InGa3Al2As2Sb4 (C2)

InGa3Al2As2Sb4 was modelled from In2AlAsSb2 (F222; itself made from InSb by substitution) by replacing 75% of the In by Ga in an ordered pattern.

How was it computed?
VASP relaxed the cell in r2SCAN, with PBE PAW potentials (Al, Ga_d, As, In_d, Sb), a 450 eV cutoff, Gaussian smearing of 0.1 eV. A copy was also relaxed with PBEsol (VASP) and the machine-learned potential MACE-MPA-0.

Computing times, on virtual CPUs of a shared server
Method | k-points | One run
r2SCAN (VASP) | 10×4×4 | 4 min on 4 CPUs
PBEsol (VASP) | 10×4×4 | 3 min on 2 CPUs
MACE-MPA-0 | n/a | under 1 s on 1 CPU
One run is the wall time to compute the 12-atom cell from scratch, at fixed geometry with those k-points, plus any analysis of its bands, orbitals and charges, which differs between methods.

A machine-learned potential finds that this structure, once disturbed, distorts and gains at least 8 meV per atom. The density of states is a broadened average over interpolated bands, and can be 20% or more from the value at the Fermi level itself.

Where are the atoms?
The crystal is monoclinic (C2). Its primitive cell in extended XYZ format, in Å:
12
Lattice="-3.1177 -0.0021 0 -0.0059 -7.6007 0 0.0029 3.8004 11.4593" pbc="T T T"
Al -2.343 -5.702 5.672
Al -0.781 -1.901 5.718
As -0.083 -0.074 0.093
As -1.479 -3.727 0.093
Ga -0.784 -5.701 1.749
Ga -2.34 -1.902 1.745
Ga -0.778 1.9 9.751
In -2.34 -1.902 9.745
Sb -3.116 -3.79 3.807
Sb -1.563 -0.014 3.807
Sb -1.52 -3.858 7.558
Sb -0.042 0.056 7.558

What is known of its stability?
At 0 K, MACE-MPA-0 finds it unstable, with imaginary vibration in a supercell of 48 atoms (down to 110i cm⁻¹). In r2SCAN it is unstable against its elements.

What does the calculation predict?
Property | Method and value
Formation energy (eV/atom) | r2SCAN gives 0.062, PBEsol gives 0.022, MACE-MPA-0 gives 0.033
Volume per atom (Å³) | r2SCAN gives 22.63, PBEsol gives 22.07, MACE-MPA-0 gives 23.15
Bulk modulus (GPa) | MACE-MPA-0 gives 48
Density of states within 0.4 eV of E_F (states/eV per atom) | r2SCAN gives 0.35, PBEsol gives 0.37

It has no band gap in r2SCAN.